Relaxed structures: Ba6PtAu2P

One point defect at a time was put into Ba6PtAu2P: Au-on-P antisite; Au vacancy (site 2 of 2). The perfect cell has 40 atoms. Its lattice was held, and the atoms relaxed.

Ba6PtAu2P (R3), relaxed in r2SCAN:
{"group": "R3", "cell": {"a": 8.044, "c": 22.7}, "sites": [["Au", "3a", 0, 0, 0.4306], ["Au", "3a", 0, 0, 0.9328], ["Ba", "9b", 0.0106, 0.3668, 0.9998], ["Ba", "9b", 0.0116, 0.6423, 0.5006], ["P", "3a", 0, 0, 0.7436], ["Pt", "3a", 0, 0, 0.2451]]}

Ba6PtAu2P (R3), relaxed in PBEsol:
{"group": "R3", "cell": {"a": 7.924, "c": 22.155}, "sites": [["Au", "3a", 0, 0, 0.4306], ["Au", "3a", 0, 0, 0.9325], ["Ba", "9b", 0.012, 0.644, 0.501], ["Ba", "9b", 0.0129, 0.3666, 0.9997], ["P", "3a", 0, 0, 0.7432], ["Pt", "3a", 0, 0, 0.2449]]}

Ba6PtAu2P (R3), relaxed in r2SCAN+D3(BJ)-ATM:
{"group": "R3", "cell": {"a": 7.999, "c": 22.577}, "sites": [["Au", "3a", 0, 0, 0.4307], ["Au", "3a", 0, 0, 0.9327], ["Ba", "9b", 0.0103, 0.3659, 0.9998], ["Ba", "9b", 0.011, 0.6426, 0.5006], ["P", "3a", 0, 0, 0.7436], ["Pt", "3a", 0, 0, 0.2451]]}

A neutral Au-on-P antisite in Ba6PtAu2P (R3), 40-atom cell, relaxed in r2SCAN:
{"group": "R3", "cell": {"a": 16.089, "c": 22.7}, "sites": [["Au", "3a", 0, 0, 0.0742], ["Au", "3a", 0, 0, 0.2522], ["Au", "3a", 0, 0, 0.5706], ["Au", "9b", 0.0043, 0.5031, 0.5698], ["Au", "9b", 0.1641, 0.8291, 0.4013], ["Ba", "9b", 0.0026, 0.6842, 0.5014], ["Ba", "9b", 0.0046, 0.8239, 0.0017], ["Ba", "9b", 0.0065, 0.3464, 0.6654], ["Ba", "9b", 0.0085, 0.1673, 0.1635], ["Ba", "9b", 0.0089, 0.1837, 0.4974], ["Ba", "9b", 0.0137, 0.8509, 0.6674], ["Ba", "9b", 0.1727, 0.0197, 0.8326], ["Ba", "9b", 0.1736, 0.6842, 0.0002], ["P", "9b", 0.1662, 0.3339, 0.5901], ["Pt", "3a", 0, 0, 0.7549], ["Pt", "9b", 0.1657, 0.3343, 0.0876]]}

A neutral Au-on-P antisite in Ba6PtAu2P (R3), 40-atom cell, relaxed in PBEsol:
{"group": "R3", "cell": {"a": 15.848, "c": 22.155}, "sites": [["Au", "3a", 0, 0, 0.0756], ["Au", "3a", 0, 0, 0.2514], ["Au", "3a", 0, 0, 0.5708], ["Au", "9b", 0.0048, 0.5033, 0.5701], ["Au", "9b", 0.1639, 0.8294, 0.4014], ["Ba", "9b", 0.0033, 0.6838, 0.5009], ["Ba", "9b", 0.0055, 0.3465, 0.6657], ["Ba", "9b", 0.0056, 0.8252, 0.0022], ["Ba", "9b", 0.0084, 0.1679, 0.1638], ["Ba", "9b", 0.0089, 0.1829, 0.4971], ["Ba", "9b", 0.0121, 0.8503, 0.6673], ["Ba", "9b", 0.1728, 0.0189, 0.832], ["Ba", "9b", 0.1733, 0.6838, 0.9994], ["P", "9b", 0.1662, 0.3342, 0.5906], ["Pt", "3a", 0, 0, 0.7547], ["Pt", "9b", 0.1665, 0.3349, 0.0877]]}

A neutral Au-on-P antisite in Ba6PtAu2P (R3), 40-atom cell, relaxed in r2SCAN+D3(BJ)-ATM:
{"group": "R3", "cell": {"a": 15.998, "c": 22.577}, "sites": [["Au", "3a", 0, 0, 0.0745], ["Au", "3a", 0, 0, 0.2516], ["Au", "3a", 0, 0, 0.5709], ["Au", "9b", 0.0045, 0.5032, 0.5699], ["Au", "9b", 0.1639, 0.8291, 0.4015], ["Ba", "9b", 0.0022, 0.6837, 0.5015], ["Ba", "9b", 0.0042, 0.8241, 0.0017], ["Ba", "9b", 0.006, 0.3458, 0.6654], ["Ba", "9b", 0.0082, 0.1678, 0.1635], ["Ba", "9b", 0.0084, 0.183, 0.4974], ["Ba", "9b", 0.0136, 0.8504, 0.6676], ["Ba", "9b", 0.1724, 0.0193, 0.8326], ["Ba", "9b", 0.1736, 0.6836, 0.9998], ["P", "9b", 0.166, 0.3338, 0.5901], ["Pt", "3a", 0, 0, 0.7549], ["Pt", "9b", 0.1659, 0.3345, 0.0874]]}

A neutral Au vacancy (site 2 of 2) in Ba6PtAu2P (R3), 40-atom cell, relaxed in r2SCAN:
{"group": "R3", "cell": {"a": 16.089, "c": 22.7}, "sites": [["Au", "3a", 0, 0, 0.5688], ["Au", "9b", 0.002, 0.5013, 0.0675], ["Au", "9b", 0.0022, 0.5006, 0.5707], ["Ba", "9b", 0.0028, 0.3207, 0.0007], ["Ba", "9b", 0.0046, 0.8228, 0.999], ["Ba", "9b", 0.0049, 0.6829, 0.4989], ["Ba", "9b", 0.0057, 0.1847, 0.4992], ["Ba", "9b", 0.0091, 0.8483, 0.6662], ["Ba", "9b", 0.012, 0.1662, 0.1698], ["Ba", "9b", 0.1724, 0.1542, 0.3336], ["Ba", "9b", 0.1726, 0.0191, 0.8321], ["P", "3a", 0, 0, 0.2521], ["P", "9b", 0.0002, 0.5021, 0.2563], ["Pt", "3a", 0, 0, 0.7538], ["Pt", "9b", 0.0044, 0.502, 0.7542]]}

A neutral Au vacancy (site 2 of 2) in Ba6PtAu2P (R3), 40-atom cell, relaxed in PBEsol:
{"group": "R3", "cell": {"a": 15.848, "c": 22.155}, "sites": [["Au", "3a", 0, 0, 0.5688], ["Au", "9b", 0.0022, 0.5013, 0.0676], ["Au", "9b", 0.0033, 0.5015, 0.571], ["Ba", "9b", 0.0037, 0.3216, 0.0008], ["Ba", "9b", 0.0049, 0.8248, 0.9994], ["Ba", "9b", 0.005, 0.682, 0.4984], ["Ba", "9b", 0.0056, 0.184, 0.4988], ["Ba", "9b", 0.0079, 0.8481, 0.6663], ["Ba", "9b", 0.0107, 0.1663, 0.1699], ["Ba", "9b", 0.1726, 0.0185, 0.8317], ["Ba", "9b", 0.1739, 0.1553, 0.3337], ["P", "3a", 0, 0, 0.2521], ["P", "9b", 0.0002, 0.5025, 0.2566], ["Pt", "3a", 0, 0, 0.7539], ["Pt", "9b", 0.0052, 0.5023, 0.7542]]}

A neutral Au vacancy (site 2 of 2) in Ba6PtAu2P (R3), 40-atom cell, relaxed in r2SCAN+D3(BJ)-ATM:
{"group": "R3", "cell": {"a": 15.998, "c": 22.577}, "sites": [["Au", "3a", 0, 0, 0.5688], ["Au", "9b", 0.002, 0.5014, 0.0677], ["Au", "9b", 0.0025, 0.5009, 0.5707], ["Ba", "9b", 0.0026, 0.321, 0.0007], ["Ba", "9b", 0.0044, 0.8243, 0.9992], ["Ba", "9b", 0.0045, 0.6824, 0.4989], ["Ba", "9b", 0.0052, 0.1844, 0.4993], ["Ba", "9b", 0.0091, 0.8479, 0.6662], ["Ba", "9b", 0.0114, 0.1659, 0.1696], ["Ba", "9b", 0.1721, 0.0186, 0.832], ["Ba", "9b", 0.1724, 0.1545, 0.3336], ["P", "3a", 0, 0, 0.2523], ["P", "9b", 0.1647, 0.8312, 0.5896], ["Pt", "3a", 0, 0, 0.7536], ["Pt", "9b", 0.0047, 0.502, 0.7542]]}
